Crystal record: SbB3P4 (Amm2)

SbB3P4 was derived from AlB3N4 (Amm2; itself made from BN by substitution) by replacing N by P, then replacing Al by Sb.

Method
The DFT code relaxed the cell in rVV10, with the DFT code's soft PAW datasets, plane waves to 420 eV, Gaussian smearing of 0.1 eV.

Computing times, on virtual CPUs of a shared Intel Xeon (Granite Rapids) server
Method | k-points | One run
rVV10 | 10×4×4 | 3.5 min on 1 CPU
r2SCAN | 10×4×4 | 98 s on 1 CPU
HSE06 | 5×2×2 | 9.8 min on 1 CPU
One run is the wall time to compute the 16-atom cell from scratch, at fixed geometry with those k-points, plus any analysis of its bands, orbitals and charges, which differs between methods.

A machine-learned potential finds that this structure, once disturbed, distorts and gains at least 547 meV per atom. The density of states is a broadened average over interpolated bands, and can be 20% or more from the value at the Fermi level itself. The formation energy's elemental references include orthorhombic P. The geometry comes from the rVV10 functional, which tends to make lattice constants too large, by up to about 3%.

Properties
Method | Formation energy (eV/atom) | Volume per atom (Å³) | Density of states within 0.4 eV of E_F (states/eV per atom)
rVV10 | 0.572 | 19.42 | 0.27

It has no band gap in rVV10, and the states at the Fermi level are mainly B p, P p and Sb p.

Stability
In rVV10 it is unstable against its elements.

Structure
The crystal is orthorhombic (Amm2). Its primitive cell in POSCAR format:
SbB3P4
1.0
3.347 0 0
0 7.1162 6.5215
0 -7.1162 6.5215
B P Sb
6 8 2
Direct
0 0.5108 0.015
0.5 0.2665 0.7648
0 0.8682 0.8682
0 0.015 0.5108
0.5 0.6763 0.6763
0.5 0.7648 0.2665
0.5 0.4312 0.936
0 0.0031 0.0031
0 0.1937 0.6768
0.5 0.8117 0.8117
0.5 0.936 0.4312
0 0.6218 0.6218
0 0.6768 0.1937
0.5 0.3176 0.3176
0.5 0.1292 0.1292
0 0.4441 0.4441